Relaxed structures from a DFT study of Si on Be's site in BeO (P63mc)

They can include metastable forms and reference structures, such as a clean host or a free molecule. Learned potentials proposed many of the starting structures, and made any amorphous part.

A periodic cell (Be51O52Si, charge -4), relaxed in HSE06:
104
Lattice="6.7271 6.991 0 -2.6908 9.3213 0 4.0363 2.3303 8.741" pbc="T T T"
Be 5.806 6.638 0.116
Be 5.536 10.287 0.115
Be -0.584 11.03 0.112
Si 0.003 1.547 0.47
O 4.022 3.859 1.647
O 2.72 10.876 1.65
O 4.02 13.228 1.65
O 1.345 3.921 1.699
O -0.003 6.213 1.653
O 2.694 6.219 1.657
O 5.367 6.196 1.723
O -1.31 8.524 1.696
O 1.341 8.542 1.653
O 4 8.529 1.693
O 0.021 10.874 1.725
O 5.37 10.894 1.72
Be 4.031 5.42 2.144
Be 1.36 10.098 2.135
Be 5.372 12.437 2.141
Be 2.679 3.105 2.192
Be 1.345 5.456 2.161
Be 0.011 7.756 2.172
Be 2.675 7.768 2.17
Be 4.048 10.087 2.191
Be 2.688 12.429 2.154
Be 4.044 14.773 2.182
Be 5.334 7.744 2.269
O 6.725 8.546 2.293
Be -1.302 10.072 2.268
Be 6.718 10.152 2.272
O 2.684 3.105 3.843
O 4.021 5.418 3.823
O 1.338 5.462 3.806
O 0.012 7.753 3.836
O 2.673 7.777 3.826
O 1.369 10.08 3.797
O 4.046 10.09 3.84
O 2.691 12.426 3.812
O 5.38 12.445 3.816
O 4.048 14.768 3.817
O 5.295 7.735 3.929
O 8.14 7.709 3.927
O 6.717 10.191 3.929
Be 2.671 6.228 4.335
Be 6.725 8.548 4.321
Be 2.694 10.85 4.333
Be 4.054 13.222 4.331
Be 1.335 3.925 4.371
Be 4.03 3.879 4.37
Be 5.38 6.202 4.362
Be 1.343 8.541 4.373
Be 4.009 8.539 4.417
Be 0.028 10.842 4.362
Be 5.369 10.904 4.408
Be 6.725 13.206 4.372
Be 5.402 15.513 4.407
O 2.642 6.24 5.922
O 5.434 6.217 5.95
O 2.682 10.822 5.927
O 4.078 13.236 5.918
O 6.754 17.817 5.944
O 4.04 3.883 6.001
O 1.332 8.543 5.999
O 4.032 8.545 6.034
O 6.729 8.559 6.001
O 5.354 10.881 6.029
O 8.045 10.924 5.956
O 6.731 13.213 5.999
O 5.391 15.508 6.022
Be 2.763 12.394 6.45
Be 2.631 3.063 6.467
Be 4.03 5.516 6.461
Be 1.341 10.101 6.546
Be 8.083 12.441 6.547
Be 4.037 14.74 6.549
Be 2.69 7.765 6.623
Be 5.389 7.764 6.581
Be 8.072 7.773 6.608
Be 4.022 10.106 6.6
Be 6.73 10.102 6.578
Be 5.373 12.431 6.622
Be 6.729 14.754 6.564
O 4.008 5.948 7.89
O 8.986 9.824 7.896
O 3.145 12.195 7.88
O 6.681 5.415 8.174
O 7.927 7.623 8.167
O 5.399 7.822 8.217
O 2.634 7.963 8.175
O 4.071 10.058 8.225
O 6.668 10.086 8.213
O 5.578 12.379 8.176
O 8.111 12.402 8.172
O 6.729 14.758 8.199
O 8.079 17.136 8.173
Be 5.313 6.188 8.693
Be 4.008 8.534 8.701
Be 6.749 8.529 8.698
Be 8.119 10.83 8.692
Be 5.383 10.902 8.701
Be 2.695 10.954 8.699
Be 6.783 13.185 8.707
Be 5.334 15.5 8.7
Be 8.063 15.593 8.707

A periodic cell (Be51O52Si, charge +2), relaxed in DD-RSH-CAM:
104
Lattice="6.7271 6.991 0 -2.6908 9.3213 0 4.0363 2.3303 8.741" pbc="T T T"
Be 1.424 3.947 0.027
Be 5.366 6.117 0.027
Be 0.004 6.21 0.006
Be 2.691 6.223 0.007
Be -1.332 8.443 0.028
Be 1.336 8.542 0.006
Be 3.941 8.583 0.028
Be 0.091 10.91 0.027
Be 2.683 10.886 0.005
Be 5.303 10.937 0.028
Be 1.357 13.205 0.004
Be 4.029 13.194 0.005
O 1.345 3.887 1.65
O 5.376 6.213 1.65
O -1.344 8.542 1.649
O 4.032 8.544 1.649
O 6.726 8.545 1.613
O 0.002 10.873 1.65
O 5.381 10.879 1.649
O 4.033 3.882 1.653
O 0 6.214 1.651
O 2.69 6.216 1.652
O 1.343 8.544 1.651
O 2.693 10.874 1.651
O 4.035 13.208 1.651
Be 2.699 3.111 2.198
Be 4.02 5.427 2.192
Be 1.346 5.457 2.195
Be 5.299 7.723 2.23
Be 0.014 7.755 2.199
Be 2.672 7.764 2.197
Be -1.266 10.049 2.231
Be 1.364 10.089 2.195
Be 4.027 10.105 2.203
Be 6.725 10.192 2.231
Be 2.692 12.427 2.187
Be 5.379 12.448 2.197
Be 4.036 14.747 2.201
O 2.689 3.106 3.839
O 1.344 5.438 3.834
O 4.036 5.438 3.838
O -0.001 7.767 3.838
O 2.69 7.768 3.836
O 5.381 7.768 3.828
O 8.072 7.767 3.828
O 1.345 10.096 3.834
O 4.036 10.097 3.836
O 6.726 10.099 3.828
O 2.691 12.428 3.839
O 5.381 12.429 3.836
O 4.037 14.76 3.835
Be 4.039 3.883 4.329
Be 1.342 3.894 4.362
Be 2.682 6.221 4.357
Be 5.389 6.212 4.361
Be 1.343 8.542 4.372
Be 4.027 8.548 4.376
Be 6.726 8.546 4.375
Be 0.006 10.868 4.361
Be 2.69 10.867 4.356
Be 5.372 10.88 4.376
Be 4.043 13.207 4.356
Be 6.725 13.207 4.372
Be 5.384 15.525 4.376
O 4.035 3.884 6.025
O 2.69 6.215 6.019
O 5.38 6.215 6.017
O 1.344 8.547 6.024
O 4.036 8.544 6.022
O 6.727 8.546 6.017
O 9.416 8.545 6.017
O 2.69 10.875 6.019
O 5.38 10.875 6.022
O 8.071 10.875 6.017
O 4.036 13.205 6.019
O 6.728 13.205 6.024
O 5.379 15.535 6.023
Be 2.668 3.095 6.434
Be 4.034 5.463 6.434
Be 2.712 12.415 6.433
Be 2.688 7.777 6.546
Be 5.382 7.777 6.545
Be 8.065 7.761 6.546
Be 1.345 10.089 6.542
Be 4.041 10.093 6.545
Be 6.717 10.097 6.545
Be 5.39 12.426 6.546
Be 8.065 12.435 6.542
Be 4.043 14.761 6.542
Be 6.727 14.758 6.552
O 4.037 5.422 8.208
O 6.728 5.437 8.213
O 2.69 7.765 8.209
O 5.385 7.767 8.207
O 8.073 7.769 8.208
O 4.033 10.095 8.207
O 6.725 10.101 8.207
O 9.43 10.106 8.208
O 2.676 12.436 8.209
O 5.379 12.429 8.209
O 8.071 12.429 8.213
O 6.726 14.759 8.211
O 8.071 17.088 8.213
Si 4.035 3.884 8.724

A periodic cell (Be51O52Si, charge +1, net moment 1 μB), relaxed in DD-RSH-CAM:
104
Lattice="6.7271 6.991 0 -2.6908 9.3213 0 4.0363 2.3303 8.741" pbc="T T T"
Si 0.201 1.67 0.045
Be 1.393 3.864 0.03
Be 0.01 6.192 0.001
Be 2.693 6.216 0.005
Be 5.398 6.182 0.022
Be 1.34 8.546 0.002
Be 4.004 8.58 0.023
Be -0.001 10.925 0.03
Be 2.66 10.881 0.003
Be 4.022 13.198 0.002
O 4.028 3.882 1.65
O -1.349 8.543 1.645
O 1.34 8.54 1.649
O 5.378 10.875 1.645
O 1.338 3.899 1.679
O -0.006 6.212 1.651
O 2.686 6.216 1.653
O 5.372 6.208 1.655
O 4.025 8.543 1.653
O 6.665 8.511 1.709
O 0.008 10.863 1.679
O 2.688 10.873 1.654
O 4.03 13.205 1.652
Be 2.688 3.106 2.198
Be 4.021 5.427 2.186
Be 1.341 5.452 2.195
Be 5.308 7.728 2.234
Be 0.004 7.758 2.188
Be 2.673 7.766 2.187
Be -1.295 10.063 2.241
Be 1.355 10.088 2.194
Be 4.028 10.1 2.195
Be 6.721 10.162 2.243
Be 2.686 12.425 2.184
Be 5.376 12.438 2.189
Be 4.031 14.751 2.194
O 2.688 3.107 3.844
O 1.336 5.439 3.839
O 4.03 5.436 3.833
O -0.006 7.765 3.833
O 2.683 7.771 3.83
O 5.369 7.761 3.849
O 8.073 7.766 3.847
O 1.341 10.092 3.837
O 4.039 10.092 3.833
O 2.688 12.424 3.833
O 5.378 12.424 3.833
O 4.035 14.759 3.833
O 6.724 10.101 3.85
Be 4.036 3.883 4.341
Be 2.69 10.858 4.35
Be 1.347 3.892 4.377
Be 2.673 6.223 4.35
Be 5.381 6.209 4.366
Be 1.338 8.541 4.368
Be 4.025 8.542 4.378
Be 6.719 8.542 4.385
Be 0.006 10.876 4.375
Be 5.372 10.879 4.382
Be 4.039 13.204 4.355
Be 6.718 13.205 4.372
Be 5.383 15.529 4.377
O 4.044 3.889 6.006
O 2.666 6.227 5.99
O 5.378 6.214 6.01
O 1.336 8.545 6.017
O 4.034 8.536 6.023
O 6.726 8.545 6.028
O 9.424 8.56 6.033
O 2.693 10.848 5.989
O 5.382 10.873 6.029
O 8.084 10.876 6.036
O 4.035 13.202 6.006
O 6.715 13.205 6.023
O 5.384 15.544 6.016
Be 4.009 5.474 6.444
Be 2.71 12.388 6.441
Be 2.705 3.118 6.508
Be 2.679 7.776 6.544
Be 1.345 10.087 6.545
Be 4.043 10.082 6.547
Be 8.056 12.438 6.547
Be 4.045 14.764 6.537
Be 5.382 7.763 6.561
Be 8.074 7.774 6.556
Be 6.728 10.098 6.56
Be 5.375 12.429 6.56
Be 6.722 14.759 6.553
O 3.913 5.507 8.111
O 2.69 12.287 8.11
O 6.768 5.465 8.18
O 5.39 7.747 8.215
O 2.673 7.782 8.203
O 8.093 7.795 8.211
O 4.05 10.066 8.203
O 6.746 10.103 8.212
O 5.357 12.434 8.216
O 8.042 12.438 8.21
O 6.725 14.76 8.208
O 8.067 17.07 8.209
O 9.537 10.17 8.254
Be 2.707 10.766 8.739
Be 9.328 13.267 8.74
Be 5.401 15.55 8.736

A periodic cell (Be51O52Si), relaxed in DD-RSH-CAM:
104
Lattice="6.7271 6.991 0 -2.6908 9.3213 0 4.0363 2.3303 8.741" pbc="T T T"
Si 0.326 1.749 0.012
Be 5.415 6.226 0.008
Be 4.022 8.57 0.006
Be 1.451 3.67 0.076
Be -0.144 11.067 0.07
O -1.342 8.543 1.645
O 1.34 8.542 1.647
O 4.033 8.546 1.649
O 5.38 10.874 1.645
O 1.361 3.906 1.718
O 4.049 3.896 1.661
O -0.002 6.207 1.652
O 2.694 6.219 1.655
O 5.388 6.218 1.656
O 6.684 8.523 1.703
O 0.023 10.88 1.714
O 2.687 10.877 1.658
O 4.039 13.205 1.656
Be 2.705 3.117 2.226
Be 1.348 5.45 2.189
Be 4.036 5.441 2.183
Be 5.337 7.746 2.213
Be 0.005 7.757 2.177
Be 2.681 7.772 2.172
Be -1.297 10.078 2.235
Be 1.353 10.093 2.187
Be 4.033 10.1 2.184
Be 6.732 10.152 2.24
Be 2.694 12.428 2.186
Be 5.381 12.431 2.185
Be 4.04 14.755 2.191
O 1.333 5.442 3.84
O 4.032 5.443 3.832
O -0.003 7.764 3.828
O 2.688 7.777 3.819
O 5.376 7.763 3.845
O 1.343 10.09 3.836
O 4.047 10.089 3.827
O 2.693 12.422 3.834
O 5.379 12.423 3.835
O 4.038 14.76 3.836
O 2.695 3.113 3.859
O 8.074 7.77 3.85
O 6.725 10.101 3.859
Be 2.667 6.23 4.341
Be 2.694 10.849 4.343
Be 1.349 3.894 4.387
Be 4.042 3.887 4.352
Be 5.382 6.212 4.371
Be 1.341 8.541 4.362
Be 4.032 8.538 4.375
Be 6.721 8.542 4.391
Be 0.011 10.879 4.38
Be 5.374 10.878 4.388
Be 4.039 13.204 4.364
Be 6.716 13.206 4.375
Be 5.389 15.534 4.372
O 4.041 3.887 5.991
O 2.643 6.237 5.962
O 5.375 6.206 6.013
O 1.336 8.543 6.009
O 4.037 8.524 6.02
O 6.728 8.542 6.032
O 9.43 8.563 6.032
O 2.697 10.824 5.965
O 5.377 10.871 6.032
O 8.081 10.877 6.041
O 4.026 13.204 6.01
O 6.701 13.207 6.023
O 5.397 15.553 6.001
Be 3.978 5.474 6.45
Be 2.714 3.125 6.549
Be 2.676 7.772 6.54
Be 1.346 10.082 6.547
Be 4.043 10.069 6.548
Be 2.698 12.362 6.45
Be 4.063 14.777 6.54
Be 5.383 7.743 6.588
Be 8.083 7.782 6.56
Be 6.725 10.097 6.568
Be 5.354 12.433 6.588
Be 8.041 12.44 6.551
Be 6.724 14.759 6.554
O 3.759 5.5 8.044
O 2.62 12.169 8.051
O 6.891 5.537 8.151
O 5.392 7.724 8.22
O 2.667 7.781 8.197
O 8.111 7.821 8.209
O 4.051 10.042 8.2
O 6.737 10.098 8.21
O 5.328 12.437 8.22
O 7.99 12.439 8.208
O 6.746 14.76 8.207
O 8.055 17.038 8.208
O 9.522 10.165 8.251
Be 4.062 8.492 8.734
Be 6.718 8.532 8.739
Be 2.695 10.748 8.72
Be 5.361 10.892 8.733
Be 6.657 13.204 8.738
Be 9.295 13.255 8.72
Be 8.066 15.52 8.74
Be 5.453 15.587 8.735

A periodic cell (Be51O52Si, charge -2), relaxed in DD-RSH-CAM:
104
Lattice="6.7271 6.991 0 -2.6908 9.3213 0 4.0363 2.3303 8.741" pbc="T T T"
Be 4.125 8.618 0.033
Be 5.428 10.685 0.098
Be -0.652 11.027 0.084
Si -0.109 1.955 0.291
O 4 3.871 1.64
O -1.333 8.525 1.637
O 1.337 8.549 1.637
O 2.661 10.883 1.649
O 1.303 3.917 1.661
O -0.008 6.227 1.659
O 2.684 6.223 1.657
O 5.346 6.196 1.655
O 4.012 8.551 1.693
O -0.068 10.874 1.688
O 3.999 13.246 1.655
O 5.271 11.011 1.803
O 6.668 8.363 2.009
Be 1.305 10.112 2.124
Be 2.637 3.101 2.176
Be 1.322 5.444 2.172
Be 4.011 5.418 2.167
Be 0.004 7.77 2.161
Be 2.668 7.786 2.172
Be 4.003 10.131 2.218
Be 6.612 10.155 2.193
Be 2.671 12.43 2.165
Be 5.343 12.498 2.216
Be 4.031 14.777 2.163
Be 5.297 7.715 2.295
Be -1.346 10.042 2.266
O 2.678 3.108 3.837
O 1.33 5.441 3.817
O 4.027 5.43 3.816
O 0.001 7.772 3.829
O 2.666 7.779 3.819
O 1.331 10.098 3.812
O 2.687 12.43 3.817
O 4.045 14.775 3.806
O 8.099 7.745 3.91
O 5.315 7.75 3.906
O 4.022 10.088 3.856
O 6.713 10.119 3.867
O 5.38 12.466 3.86
Be 2.662 6.228 4.33
Be 5.393 6.211 4.349
Be 2.679 10.856 4.343
Be 1.338 3.892 4.373
Be 4.036 3.879 4.357
Be 4.003 8.539 4.406
Be 6.717 8.545 4.365
Be 1.335 8.552 4.364
Be 0.009 10.874 4.378
Be 5.371 10.89 4.383
Be 4.044 13.222 4.359
Be 6.725 13.217 4.377
Be 5.391 15.528 4.389
O 2.657 6.239 5.921
O 5.451 6.229 5.93
O 2.694 10.816 5.944
O 4.069 3.893 5.989
O 1.342 8.548 6.011
O 4.037 8.527 6.033
O 6.748 8.555 6.02
O 9.441 8.555 6.024
O 5.391 10.862 6.014
O 8.102 10.884 6.02
O 4.072 13.222 5.961
O 6.744 13.218 5.998
O 5.403 15.534 6.024
Be 4.059 5.524 6.397
Be 2.749 3.122 6.54
Be 1.366 10.092 6.55
Be 2.779 12.366 6.5
Be 8.084 12.452 6.543
Be 4.05 14.743 6.537
Be 2.693 7.754 6.597
Be 5.402 7.765 6.551
Be 8.089 7.771 6.554
Be 4.054 10.083 6.563
Be 6.757 10.109 6.573
Be 5.399 12.422 6.601
Be 6.739 14.754 6.559
O 4.053 5.86 7.861
O 3.037 12.13 7.966
O 5.567 12.348 8.148
O 6.713 5.468 8.162
O 2.666 7.84 8.216
O 5.453 7.818 8.199
O 8.104 7.764 8.201
O 4.119 10.005 8.197
O 6.811 10.089 8.21
O 9.492 10.075 8.196
O 8.088 12.462 8.17
O 6.723 14.765 8.2
O 8.088 17.08 8.197
Be 5.379 6.252 8.654
Be 4.046 8.513 8.724
Be 9.457 8.526 8.735
Be 6.765 8.569 8.734
Be 2.787 10.817 8.678
Be 5.43 10.895 8.694
Be 6.728 13.187 8.704
Be 5.365 15.504 8.719
Be 8.081 15.535 8.733

A periodic cell (Be51O52Si, charge -3, net moment 1 μB), relaxed in DD-RSH-CAM:
104
Lattice="6.7271 6.991 0 -2.6908 9.3213 0 4.0363 2.3303 8.741" pbc="T T T"
Be -1.782 8.956 0.089
Be 5.526 10.294 0.099
Si 6.313 8.31 0.354
O 4.01 3.844 1.641
O 1.337 3.882 1.64
O -0.012 6.203 1.63
O 1.307 8.54 1.641
O 0.001 10.854 1.639
O 2.703 10.878 1.643
O 4.027 13.203 1.639
O 5.302 6.111 1.743
O 2.67 6.206 1.653
O -1.379 8.549 1.693
O 3.914 8.539 1.747
O 5.382 10.848 1.698
Be 1.325 5.437 2.14
Be -0.037 7.76 2.119
O 6.787 8.578 2.136
Be 1.347 10.085 2.144
Be 5.375 12.411 2.118
Be 2.667 3.08 2.151
Be 3.989 5.39 2.197
Be 5.301 7.728 2.231
Be 2.629 7.761 2.194
Be 4.028 10.08 2.205
Be 2.689 12.423 2.157
Be 4.008 14.748 2.187
Be -1.318 10.075 2.271
Be 6.731 10.131 2.277
O 2.68 3.092 3.816
O 1.331 5.445 3.794
O 4.003 5.411 3.844
O -0.008 7.754 3.815
O 2.656 7.758 3.839
O 1.358 10.083 3.791
O 4.039 10.097 3.846
O 2.689 12.424 3.811
O 5.378 12.433 3.804
O 4.038 14.754 3.825
O 5.329 7.739 3.887
O 8.122 7.721 3.905
O 6.719 10.161 3.909
Be 6.727 8.546 4.33
Be 0.02 10.844 4.349
Be 2.693 10.855 4.349
Be 4.049 13.209 4.333
Be 6.719 13.205 4.34
Be 1.333 3.912 4.353
Be 4.032 3.872 4.372
Be 2.664 6.216 4.356
Be 5.377 6.201 4.358
Be 1.33 8.533 4.358
Be 4.015 8.533 4.391
Be 5.372 10.898 4.391
Be 5.392 15.512 4.382
O 2.687 10.837 5.949
O 8.057 10.918 5.94
O 4.083 13.227 5.935
O 6.745 17.829 5.934
O 4.046 3.878 5.998
O 2.663 6.231 5.952
O 5.436 6.22 5.953
O 1.33 8.545 5.981
O 4.049 8.534 6
O 6.748 8.56 6.005
O 5.386 10.9 6.013
O 6.734 13.217 5.986
O 5.395 15.525 6.018
Be 2.654 3.08 6.42
Be 4.052 5.511 6.508
Be 1.354 10.095 6.53
Be 2.769 12.395 6.503
Be 8.089 12.446 6.529
Be 4.045 14.749 6.529
Be 6.742 14.761 6.548
Be 2.7 7.78 6.594
Be 5.397 7.773 6.553
Be 8.085 7.771 6.553
Be 4.045 10.098 6.604
Be 6.739 10.117 6.56
Be 5.397 12.437 6.557
O 9.071 9.889 7.892
O 4.088 5.883 7.966
O 3.116 12.244 7.96
O 2.667 7.964 8.139
O 4.197 10.013 8.147
O 6.744 5.418 8.173
O 8.047 7.705 8.204
O 5.468 7.808 8.186
O 6.716 10.116 8.208
O 8.073 12.423 8.152
O 5.499 12.454 8.195
O 6.741 14.765 8.189
O 8.009 17.107 8.15
Be 5.383 6.265 8.667
Be 4.026 8.566 8.664
Be 6.742 8.566 8.716
Be 9.412 8.563 8.721
Be 5.371 10.856 8.693
Be 8.103 10.876 8.719
Be 4.093 13.161 8.67
Be 6.796 13.215 8.714
Be 5.376 15.512 8.713
Be 8.109 15.581 8.693

A periodic cell (Be51O52Si, charge -4), relaxed in DD-RSH-CAM:
104
Lattice="6.7271 6.991 0 -2.6908 9.3213 0 4.0363 2.3303 8.741" pbc="T T T"
Be 5.801 6.638 0.109
Be 5.539 10.292 0.108
Be -0.582 11.027 0.106
Si 0.003 1.548 0.487
O 4.021 3.86 1.647
O 2.719 10.876 1.649
O 4.021 13.228 1.648
O 1.343 3.924 1.704
O -0.003 6.215 1.653
O 2.692 6.217 1.657
O 5.368 6.196 1.731
O -1.307 8.525 1.701
O 1.343 8.543 1.654
O 3.999 8.525 1.699
O 0.021 10.874 1.732
O 5.37 10.893 1.729
Be 4.031 5.42 2.147
Be 1.359 10.098 2.139
Be 5.373 12.437 2.144
Be 2.679 3.106 2.194
Be 1.343 5.456 2.165
Be 0.012 7.757 2.172
Be 2.675 7.767 2.172
Be 4.046 10.087 2.193
Be 2.688 12.429 2.153
Be 4.045 14.772 2.186
Be 5.334 7.742 2.278
O 6.726 8.546 2.291
Be -1.301 10.072 2.278
Be 6.718 10.152 2.281
O 2.683 3.105 3.846
O 4.02 5.418 3.828
O 1.338 5.462 3.811
O 0.013 7.754 3.838
O 2.673 7.774 3.829
O 1.369 10.081 3.804
O 4.044 10.09 3.841
O 2.692 12.426 3.812
O 5.38 12.446 3.821
O 4.048 14.768 3.821
O 5.298 7.734 3.93
O 8.139 7.71 3.929
O 6.718 10.189 3.93
Be 2.669 6.228 4.341
Be 6.725 8.548 4.325
Be 2.694 10.85 4.337
Be 4.055 13.222 4.336
Be 1.333 3.924 4.375
Be 4.03 3.879 4.372
Be 5.379 6.204 4.367
Be 1.344 8.54 4.372
Be 4.011 8.536 4.415
Be 0.026 10.84 4.368
Be 5.371 10.903 4.407
Be 6.726 13.209 4.372
Be 5.403 15.515 4.407
O 2.642 6.242 5.925
O 2.684 10.824 5.927
O 4.079 13.235 5.92
O 6.751 17.816 5.946
O 4.04 3.883 6
O 5.432 6.218 5.95
O 1.328 8.547 5.997
O 4.032 8.546 6.028
O 6.726 8.559 6.001
O 5.355 10.88 6.024
O 8.045 10.921 5.956
O 6.736 13.214 5.997
O 5.39 15.503 6.018
Be 2.626 3.059 6.473
Be 4.029 5.521 6.467
Be 1.341 10.104 6.544
Be 2.769 12.392 6.456
Be 8.085 12.438 6.545
Be 4.035 14.74 6.546
Be 2.69 7.774 6.618
Be 5.386 7.766 6.578
Be 8.065 7.768 6.606
Be 4.026 10.105 6.596
Be 6.729 10.098 6.577
Be 5.381 12.426 6.616
Be 6.729 14.755 6.559
O 4.006 5.955 7.889
O 8.98 9.818 7.895
O 3.152 12.193 7.88
O 6.673 5.415 8.172
O 7.907 7.614 8.156
O 5.392 7.826 8.212
O 2.636 7.984 8.163
O 4.079 10.062 8.218
O 6.668 10.079 8.209
O 5.596 12.367 8.163
O 8.116 12.395 8.171
O 6.729 14.757 8.195
O 8.083 17.144 8.171
Be 5.307 6.196 8.685
Be 4.007 8.545 8.694
Be 6.74 8.523 8.691
Be 8.115 10.82 8.684
Be 5.392 10.898 8.694
Be 2.705 10.954 8.69
Be 6.786 13.179 8.7
Be 5.327 15.5 8.693
Be 8.067 15.599 8.699

A periodic cell (Be51O52Si, charge -1, net moment 1 μB), relaxed in HSE06:
104
Lattice="6.7271 6.991 0 -2.6908 9.3213 0 4.0363 2.3303 8.741" pbc="T T T"
Be 1.334 3.819 0.013
Be 5.381 6.205 0.003
Be -1.336 8.528 0.004
Be 4.081 8.586 0.022
Be 5.394 10.8 0.032
Be -0.056 10.904 0.026
Be 4.044 13.202 0.004
Si -0.003 1.903 0.333
O 4.014 3.851 1.643
O 5.303 6.117 1.643
O 0.016 6.225 1.649
O 2.697 6.255 1.65
O -1.272 8.442 1.646
O 1.361 8.554 1.648
O 2.683 10.874 1.647
O 1.411 4.02 1.698
O 4.042 8.551 1.674
O -0.004 10.848 1.681
O 5.302 11.031 1.717
O 4.012 13.233 1.651
O 6.729 8.008 1.815
Be 6.712 10.262 2.011
Be 2.659 3.101 2.185
Be 3.993 5.394 2.172
Be 1.362 5.502 2.197
Be 5.309 7.646 2.246
Be 0.041 7.741 2.184
Be 2.7 7.794 2.179
Be 1.353 10.102 2.187
Be 4.049 10.124 2.197
Be 2.685 12.428 2.171
Be 5.361 12.513 2.209
Be 4.028 14.767 2.165
Be -1.277 9.96 2.257
O 2.683 3.097 3.832
O 4.018 5.43 3.825
O 1.329 5.458 3.84
O 0.016 7.771 3.846
O 2.683 7.789 3.826
O 1.356 10.104 3.843
O 4.034 10.106 3.849
O 6.723 10.095 3.773
O 2.692 12.431 3.822
O 4.044 14.767 3.817
O 8.109 7.742 3.888
O 5.34 7.758 3.865
O 5.38 12.464 3.859
Be 1.33 3.883 4.334
Be 4.026 3.872 4.341
Be 2.666 6.236 4.336
Be 5.39 6.216 4.341
Be 6.725 8.547 4.321
Be 5.394 10.881 4.342
Be 1.349 8.555 4.38
Be 4.024 8.552 4.384
Be 0.011 10.876 4.385
Be 2.696 10.882 4.373
Be 4.029 13.218 4.369
Be 6.724 13.22 4.386
Be 5.392 15.525 4.388
O 5.424 6.237 5.942
O 2.65 6.25 5.941
O 4.035 3.887 5.966
O 1.344 8.559 6.028
O 4.032 8.551 6.027
O 6.732 8.565 5.999
O 9.428 8.556 6.03
O 2.692 10.883 6.019
O 5.39 10.884 6.009
O 8.075 10.886 6.001
O 4.023 13.214 6.016
O 6.714 13.218 6.028
O 5.39 15.537 6.026
Be 4.035 5.489 6.362
Be 2.705 3.128 6.542
Be 5.392 7.773 6.548
Be 8.07 7.782 6.544
Be 2.671 12.442 6.549
Be 8.069 12.443 6.536
Be 4.035 14.769 6.544
Be 2.689 7.769 6.571
Be 1.35 10.107 6.567
Be 4.044 10.105 6.551
Be 6.738 10.111 6.551
Be 5.368 12.437 6.559
Be 6.729 14.768 6.566
O 4.036 5.621 7.878
O 6.747 5.451 8.181
O 2.683 7.783 8.21
O 5.401 7.787 8.194
O 8.071 7.777 8.192
O 4.05 10.102 8.191
O 6.746 10.121 8.203
O 9.44 10.097 8.193
O 2.673 12.41 8.189
O 5.361 12.441 8.208
O 8.047 12.449 8.181
O 6.725 14.77 8.21
O 8.075 17.088 8.213
Be 4.044 8.534 8.728
Be 6.725 8.562 8.733
Be 5.389 10.888 8.734
Be 6.714 13.213 8.734
Be 5.376 15.543 8.732

A periodic cell (Be51O52Si, charge -1, net moment 1 μB), relaxed in DD-RSH-CAM:
104
Lattice="6.7271 6.991 0 -2.6908 9.3213 0 4.0363 2.3303 8.741" pbc="T T T"
Be 1.338 3.818 0.011
Be 5.38 6.203 0.005
Be -1.337 8.527 0.005
Be 4.082 8.585 0.024
Be 5.389 10.798 0.029
Be -0.056 10.907 0.025
Be 4.044 13.202 0.001
Si -0.004 1.898 0.339
O 4.015 3.852 1.643
O 5.302 6.112 1.646
O -1.272 8.437 1.648
O 1.363 8.552 1.649
O 2.683 10.875 1.648
O 4.012 13.231 1.649
O 1.409 4.027 1.701
O 0.016 6.227 1.653
O 2.696 6.254 1.651
O 4.04 8.547 1.677
O -0.002 10.847 1.68
O 5.302 11.037 1.719
O 6.728 7.987 1.794
Be 6.712 10.277 2.012
Be 2.659 3.104 2.185
Be 3.995 5.395 2.172
Be 1.363 5.504 2.199
Be 5.317 7.64 2.241
Be 0.04 7.742 2.181
Be 2.7 7.792 2.181
Be -1.285 9.956 2.248
Be 1.353 10.102 2.184
Be 4.051 10.126 2.196
Be 2.685 12.429 2.172
Be 5.359 12.512 2.209
Be 4.028 14.76 2.167
O 2.682 3.098 3.833
O 4.018 5.429 3.825
O 1.331 5.462 3.844
O 0.015 7.772 3.846
O 2.684 7.787 3.829
O 1.357 10.102 3.842
O 4.037 10.106 3.848
O 6.722 10.101 3.784
O 2.692 12.429 3.824
O 4.043 14.766 3.821
O 8.107 7.744 3.879
O 5.345 7.758 3.861
O 5.379 12.466 3.861
Be 1.33 3.885 4.335
Be 4.027 3.873 4.342
Be 2.667 6.235 4.342
Be 5.39 6.218 4.343
Be 6.726 8.553 4.323
Be 5.394 10.884 4.346
Be 1.349 8.554 4.378
Be 4.026 8.55 4.38
Be 0.01 10.874 4.379
Be 2.696 10.88 4.37
Be 4.029 13.217 4.37
Be 6.724 13.221 4.386
Be 5.392 15.529 4.384
O 2.652 6.249 5.947
O 5.42 6.238 5.944
O 4.035 3.885 5.966
O 1.342 8.559 6.027
O 4.035 8.553 6.024
O 6.733 8.565 6.004
O 9.426 8.557 6.026
O 2.691 10.882 6.018
O 5.389 10.885 6.014
O 8.077 10.888 6.003
O 4.024 13.215 6.017
O 6.714 13.217 6.029
O 5.389 15.538 6.022
Be 4.035 5.487 6.369
Be 2.704 3.127 6.541
Be 5.392 7.774 6.549
Be 8.071 7.782 6.544
Be 2.673 12.44 6.546
Be 8.068 12.444 6.537
Be 4.035 14.771 6.54
Be 2.69 7.772 6.567
Be 1.348 10.107 6.562
Be 4.043 10.107 6.552
Be 6.739 10.112 6.551
Be 5.368 12.437 6.561
Be 6.727 14.768 6.562
O 4.038 5.608 7.879
O 6.748 5.454 8.178
O 2.685 7.787 8.207
O 5.401 7.79 8.194
O 8.071 7.777 8.191
O 4.05 10.103 8.192
O 6.746 10.121 8.204
O 9.444 10.1 8.195
O 2.67 12.413 8.189
O 5.36 12.442 8.21
O 8.044 12.449 8.184
O 6.725 14.77 8.207
O 8.074 17.089 8.21
Be 4.045 8.535 8.73
Be 6.725 8.562 8.734
Be 5.388 10.888 8.734
Be 6.712 13.215 8.734
Be 5.377 15.543 8.731
